Crystal record: Sr4Zn3HgAs4 (P1)

Sr4Zn3HgAs4 was derived from CaZnAs (C2/m) by replacing 25% of the Zn by Hg in an ordered pattern, then replacing Ca by Sr.

How was it computed?
We optimised the atoms and lattice with plane-wave r2SCAN. For comparison we relaxed it with the hybrid HSE06 and PBEsol.

Computing times, on virtual CPUs of a shared AMD EPYC server
Method | k-points | One run
r2SCAN | 5×4×4 | 3.8 min on 1 CPU
PBEsol | 5×4×4 | 2.2 min on 1 CPU
PBE0 | 3×2×2 | 2.3 min on 1 CPU
HSE06 | 3×2×2 | 2.1 min on 1 CPU
One run is the wall time to compute the 12-atom cell from scratch, at fixed geometry with those k-points, plus any analysis of its bands, orbitals and charges, which differs between methods. Semilocal runs correct the energies, forces and stresses of PBE0 and HSE06 for a coarse k-mesh, and a single run's time leaves them out.

Spin-orbit coupling is left out of the properties listed below, though the crystal holds Hg. The HSE06 k-mesh is coarse, which can put its gap about 0.05 eV off.

Where are the atoms?
The crystal is triclinic (P1). Its primitive cell in fractional coordinates:
a, b, c = 5.747, 8.085, 8.085 Å; α, β, γ = 66.69°, 110.01°, 85.33°
Sr 0.7522 0.9205 0.8027
Sr 0.769 0.4176 0.2936
Sr 0.2569 0.0766 0.2036
Sr 0.2421 0.5827 0.7061
Hg 0.181 0.1708 0.758
Zn 0.2264 0.6586 0.2754
Zn 0.7863 0.833 0.2318
Zn 0.7414 0.3513 0.7172
As 0.652 0.7066 0.5345
As 0.6688 0.2024 0.0355
As 0.3657 0.2991 0.4586
As 0.3581 0.7808 0.9829

What does the calculation predict?
Property | r2SCAN | HSE06 | PBEsol
Band gap (eV) | 0.55 | 0.73 | 0.29
Formation energy (eV/atom) | −0.903 | −0.856 | −0.763
Volume per atom (Å³) | 26.15 | 26.35 | 25.31
Bulk modulus (GPa) | n/a | n/a | 49
Harmonic-mean electron mass (m_e) | 0.378 | 0.356 | n/a
Harmonic-mean hole mass (m_e) | 0.71 | 0.71 | n/a

In r2SCAN the gap is indirect. PBE0 typically makes a semiconductor's gap 0.5 eV too wide. The hybrid PBE0 in a DFT program disagrees on the band gap, giving 1.37 eV.

What is known of its stability?
At 0 K, r2SCAN finds no imaginary vibration at the zone centre.